Crystal record: AgCu2Al2 (Cm)

The starting structure is that of Cu (Fm-3m), with 2/5 of the Cu replaced by Al and 1/5 of the Cu replaced by Ag in one ordered arrangement.

Structure relaxed by r2SCAN in our DFT code. Relaxed separately: the hybrid HSE06 (our DFT code).

Computing times, on virtual CPUs of a shared AMD EPYC server
Method | k-points | One run
r2SCAN (our DFT code) | 12×12×8 | 2.6 min on 1 CPU
mBEEF (VASP) | 12×12×8 | not given
r2SCAN+rVV10+SOC (our DFT code) | 12×12×8 | 2.7 min on 2 CPUs
HSE06 (our DFT code) | 10×10×7 | 81 s on 6 CPUs
One run is the wall time to compute the 5-atom cell from scratch, at fixed geometry with those k-points, plus any analysis of its bands, orbitals and charges, which differs between methods.

The plasma energy is the unscreened one, from the bands' slopes on the Fermi surface, which was sampled on a fine grid of its own, and not on the k-mesh. It is not the plasmon's energy, which is shifted by transitions between bands. Among metals that have been measured, Drude fits to optical data mostly come within 10% of such values for simple and noble metals. They are up to about 40% lower for transition metals and their compounds, and lower still for strongly correlated ones. The mean over directions is a root mean square. The resistivity is only the part that phonons cause in a perfect, ordered crystal, by the Boltzmann equation with harmonic phonons and no thermal expansion. In tests, half of 74 compounds measured 1.1 to 2 times r2SCAN's value, or 1.2 to 2.1 times PBEsol's, in part from their defects. A quarter measured more, carbides often several times as much, and a few about a third less than was computed. The mean over directions is the inverse of the mean conductivity, and is near a polycrystal's value. HSE06 tends to make a metal's bands too wide and its moments too large, so a GGA is often nearer to measurement.

The crystal is monoclinic (Cm). Its primitive cell in POSCAR format:
AgCu2Al2
1.0
4.4804 -1.6794 -0.0145
4.4804 1.6794 -0.0145
-4.4955 0 4.6191
Al Cu Ag
2 2 1
Direct
0.788 0.788 0.211
0.2041 0.2041 0.8008
0.9922 0.9922 0.9748
0.4221 0.4221 0.625
0.5936 0.5936 0.3884

Property | Method and value
Formation energy (eV/atom) | r2SCAN gives −0.101, HSE06 gives −0.117
Volume per atom (Å³) | r2SCAN gives 13.86, HSE06 gives 14.18
Resistivity from phonons at 300 K (mean over directions), in μΩ cm | r2SCAN gives 8.4
Drude plasma energy (mean over directions), in eV | r2SCAN gives 6.48

It has no band gap in r2SCAN. It has none in HSE06 either. The machine-learned potential MACE-MPA-0 has no result, as it relaxes the parent to another structure. The force field EAM has no result, as it relaxes the crystal to another structure.

At 0 K, r2SCAN finds no imaginary vibration in a supercell of 160 atoms.